Relaxed structures: PdAu2In

One point defect at a time was put into PdAu2In: In vacancy; Pd-on-In antisite; Au vacancy (site 2 of 2). The perfect cell has 32 atoms. Its lattice was held, and the atoms relaxed.

A neutral In vacancy in PdAu2In (I-4m2), 32-atom cell, relaxed in r2SCAN:
{"group": "I-4m2", "cell": {"a": 8.283, "c": 16.289}, "sites": [["Au", "2a", 0, 0, 0], ["Au", "2b", 0, 0, 0.5], ["Au", "4f", 0, 0.5, 0.5014], ["Au", "8h", 0.2399, 0.2601, 0.75], ["Au", "8i", 0, 0.2513, 0.3736], ["Au", "8i", 0, 0.2581, 0.8724], ["In", "2c", 0, 0.5, 0.25], ["In", "4e", 0, 0, 0.2489], ["In", "8g", 0.2484, 0.2484, 0], ["Pd", "8i", 0, 0.246, 0.6231], ["Pd", "8i", 0, 0.2512, 0.127]]}

A neutral In vacancy in PdAu2In (I-4m2), 32-atom cell, relaxed in PBEsol:
{"group": "I-4m2", "cell": {"a": 8.205, "c": 16.201}, "sites": [["Au", "2a", 0, 0, 0], ["Au", "2b", 0, 0, 0.5], ["Au", "4f", 0, 0.5, 0.5006], ["Au", "8h", 0.2398, 0.2602, 0.75], ["Au", "8i", 0, 0.2513, 0.3735], ["Au", "8i", 0, 0.2585, 0.8727], ["In", "2c", 0, 0.5, 0.25], ["In", "4e", 0, 0, 0.2491], ["In", "8g", 0.2485, 0.2485, 0], ["Pd", "8i", 0, 0.2466, 0.6233], ["Pd", "8i", 0, 0.2502, 0.1271]]}

A neutral Pd-on-In antisite in PdAu2In (I-4m2), 32-atom cell, relaxed in r2SCAN:
{"group": "I-4m2", "cell": {"a": 8.283, "c": 16.289}, "sites": [["Au", "2a", 0, 0, 0], ["Au", "2b", 0, 0, 0.5], ["Au", "4f", 0, 0.5, 0.0006], ["Au", "8h", 0.2454, 0.2546, 0.75], ["Au", "8i", 0, 0.25, 0.374], ["Au", "8i", 0, 0.2558, 0.8741], ["In", "2c", 0, 0.5, 0.25], ["In", "4e", 0, 0, 0.2492], ["In", "8g", 0.2493, 0.2493, 0], ["Pd", "2d", 0, 0.5, 0.75], ["Pd", "8i", 0, 0.2482, 0.6237], ["Pd", "8i", 0, 0.2489, 0.1258]]}

A neutral Pd-on-In antisite in PdAu2In (I-4m2), 32-atom cell, relaxed in PBEsol:
{"group": "I-4m2", "cell": {"a": 8.205, "c": 16.201}, "sites": [["Au", "2a", 0, 0, 0], ["Au", "2b", 0, 0, 0.5], ["Au", "4f", 0, 0.5, 0.0007], ["Au", "8h", 0.2456, 0.2544, 0.75], ["Au", "8i", 0, 0.25, 0.3741], ["Au", "8i", 0, 0.2561, 0.8741], ["In", "2c", 0, 0.5, 0.25], ["In", "4e", 0, 0, 0.2492], ["In", "8g", 0.2494, 0.2494, 0], ["Pd", "2d", 0, 0.5, 0.75], ["Pd", "8i", 0, 0.2486, 0.1258], ["Pd", "8i", 0, 0.2488, 0.6242]]}

A neutral Au vacancy (site 2 of 2) in PdAu2In (I-4m2), 32-atom cell, relaxed in r2SCAN:
{"group": "I-4m2", "cell": {"a": 8.283, "c": 16.289}, "sites": [["Au", "2c", 0, 0.5, 0.25], ["Au", "4e", 0, 0, 0.25], ["Au", "8g", 0.2487, 0.2487, 0.5], ["Au", "8i", 0, 0.2505, 0.1261], ["Au", "8i", 0, 0.2563, 0.6278], ["In", "2a", 0, 0, 0], ["In", "2b", 0, 0, 0.5], ["In", "4f", 0, 0.5, 0.0001], ["In", "8h", 0.241, 0.259, 0.75], ["Pd", "8i", 0, 0.2503, 0.3746], ["Pd", "8i", 0, 0.2513, 0.8753]]}

A neutral Au vacancy (site 2 of 2) in PdAu2In (I-4m2), 32-atom cell, relaxed in PBEsol:
{"group": "I-4m2", "cell": {"a": 8.205, "c": 16.201}, "sites": [["Au", "2b", 0, 0, 0.5], ["Au", "4f", 0, 0.5, 0.0001], ["Au", "8h", 0.249, 0.251, 0.75], ["Au", "8i", 0, 0.2446, 0.8769], ["Au", "8i", 0, 0.2494, 0.3763], ["In", "2c", 0, 0.5, 0.25], ["In", "2d", 0, 0.5, 0.75], ["In", "4e", 0, 0, 0.2505], ["In", "8g", 0.2405, 0.2405, 0], ["Pd", "8i", 0, 0.249, 0.1255], ["Pd", "8i", 0, 0.2501, 0.6242]]}
